Computed properties of MgMnO2 (P4/mmm)

This crystal was derived from MgFeO2 (P4/mmm; itself made from SrFeO2 by substitution) by replacing Fe by Mn.

Structure relaxed by PBEsol in the program GPAW. Relaxed separately: the machine-learned potential PET-OMat-S.

Computing times, on virtual CPUs of a shared server
Method | k-points | One run
PBEsol (GPAW) | 10×10×12 | 2.5 min on 2 CPUs
PET-OMat-S | n/a | under 1 s on 1 CPU
One run is the wall time to compute the 4-atom cell from scratch, at fixed geometry with those k-points, plus any analysis of its bands, orbitals and charges, which differs between methods.

A machine-learned potential finds that this structure, once disturbed, distorts and gains at least 222 meV per atom. The density of states is a broadened average over interpolated bands, and can be 20% or more from the value at the Fermi level itself. PBEsol often misses the gap of magnetic compounds like this one. The formation energy's elemental references include antiferromagnetic fcc Mn. The Fermi velocity is from interpolated bands, which at times puts it 10 to 20% too low. Bulk MgMnO2 was computed with parallel spins. At its relaxed geometry under PBEsol, the lower of two antiparallel starts ends about 55 meV per magnetic atom lower, so the moment, gap and stability given are not the ground state's.

The crystal is tetragonal (P4/mmm). Its primitive cell in extended XYZ format, in Å:
4
Lattice="3.758 0 0 0 3.758 0 0 0 2.8894" pbc="T T T"
O 1.879 0 0
O 0 1.879 0
Mg 1.879 1.879 1.445
Mn 0 0 0

Property | PBEsol | PET-OMat-S
Formation energy (eV/atom) | −1.724 | n/a
Spin moment per atom (μB) | 0.79 | n/a
Volume per atom (Å³) | 10.20 | 11.09
Density of states at E_F (states/eV per atom) | 0.28 | n/a
Mean Fermi velocity (10⁵ m/s) | 3.4 | n/a

It has no band gap in PBEsol, and the states at the Fermi level are mainly Mn d.

At 0 K, PET-OMat-S finds it unstable, with imaginary vibration at the zone centre (down to 231i cm⁻¹).